Tetragonal Ge2SeTe from first principles

The starting structure is that of GeSe (Fm-3m), with 1/2 of the Se replaced by Te in one ordered arrangement.

We optimised the atoms and lattice with plane-wave r2SCAN in VASP, keeping the symmetry. For comparison we relaxed it with PBEsol (GPAW) and the machine-learned potential MACE-MPA-0.

Computing times, on virtual CPUs of a shared AMD EPYC server
Method | k-points | One run
r2SCAN (VASP) | 9×9×6 | not given
r2SCAN (GPAW) | 9×9×6 | 2.9 min on 2 CPUs
PBEsol (GPAW) | 9×9×6 | 59 s on 2 CPUs
rSCAN (GPAW) | 9×9×6 | 3.1 min on 2 CPUs
MACE-MPA-0 | n/a | under 1 s on 1 CPU
One run is the wall time to compute the 4-atom cell from scratch, at fixed geometry with those k-points, plus any analysis of its bands, orbitals and charges, which differs between methods.

A machine-learned potential finds that this structure, once disturbed, distorts and gains at least 35 meV per atom.

The crystal is tetragonal, P4/mmm (No. 123), with a = 4.107 Å, c = 5.807 Å. Its sites are Ge 1a (0, 0, 0), 1d (1/2, 1/2, 1/2); Se 1b (0, 0, 1/2); Te 1c (1/2, 1/2, 0).

Property | r2SCAN | PBEsol | MACE-MPA-0
Formation energy (eV/atom) | −0.033 | −0.137 | −0.129
Volume per atom (Å³) | 24.49 | 23.64 | 24.87
Bulk modulus (GPa) | n/a | n/a | 56
Shear modulus (GPa) | n/a | n/a | 32
Debye temperature from elasticity (K) | n/a | n/a | 265
Highest TO phonon at Γ (cm⁻¹) | 90 | 102 | 101

It has no band gap in r2SCAN.

A sample of this composition has been made, with a cell that fits R3m (Shekhawat et al., 2021).

The polar vibrations of monochalcogenides of Ge, Sn or Pb are sensitive to the pseudopotential, the basis and, with a narrow gap or none, the k-mesh. Under one functional, two programs can differ on them by tens of cm⁻¹, and even on whether the cell is stable, so a difference between methods needn't come from the functional. At 0 K, r2SCAN finds it unstable, with imaginary vibration at the zone centre (down to 128i cm⁻¹).